Computed properties of NbWVO9 (P3m1)

NbWVO9 was built from NbWIrO9 (P3m1; itself made from IrO3 by substitution) by replacing Ir by V.

Structure relaxed by r2SCAN in our DFT code. Relaxed separately: the hybrid HSE06 (our DFT code), PBEsol (our DFT code) and the machine-learned potential PET-OMat-S.

Computing times, on virtual CPUs of a shared AMD EPYC server
Method | k-points | One run
r2SCAN (our DFT code) | 7×7×5 | 2.3 min on 1 CPU
r2SCAN (VASP) | 7×7×5 | not given
PBEsol (our DFT code) | 7×7×5 | 88 s on 1 CPU
r2SCAN-L (VASP) | 7×7×5 | not given
r2SCAN (our DFT code, second run) | 7×7×5 | 1.8 min on 1 CPU
HSE06 (our DFT code) | 7×7×5 | 2.8 min on 8 CPUs
PET-OMat-S | n/a | under 1 s on 1 CPU
One run is the wall time to compute the 12-atom cell from scratch, at fixed geometry with those k-points, plus any analysis of its bands, orbitals and charges, which differs between methods.

r2SCAN tends to overstate a metal's moments. HSE06 tends to make a metal's bands too wide and its moments too large, so a GGA is often nearer to measurement. The density of states is a broadened average over interpolated bands, and can be 20% or more from the value at the Fermi level itself. The spins were started parallel, and another order may lie lower.

The crystal is trigonal (P3m1). Its primitive cell in POSCAR format:
NbWVO9
1.0
5.4024 0 0
-2.7012 4.6786 0
0 0 6.6196
O Nb W V
9 1 1 1
Direct
0.3235 0.1618 0.6507
0.4955 0.5045 0.9965
0.4955 0.991 0.9965
0.6709 0.8355 0.3288
0.8382 0.1618 0.6507
0.8382 0.6765 0.6507
0.009 0.5045 0.9965
0.1645 0.8355 0.3288
0.1645 0.3291 0.3288
0.6667 0.3333 0.8479
0.3333 0.6667 0.1942
0 0 0.5299

At 0 K, PET-OMat-S finds almost no stiffness against one strain.

Property | r2SCAN | HSE06 | PBEsol | PET-OMat-S
Formation energy (eV/atom) | −2.100 | −1.877 | n/a | n/a
Spin moment per atom (μB) | 0.17 | 0.17 | 0.02 | n/a
Volume per atom (Å³) | 13.94 | 13.91 | n/a | 14.50
Density of states within 0.4 eV of E_F (states/eV per atom) | 0.39 | 0.15 | 0.53 | n/a

It has no band gap in r2SCAN, and the states at the Fermi level are mainly O p. It has none in HSE06 either.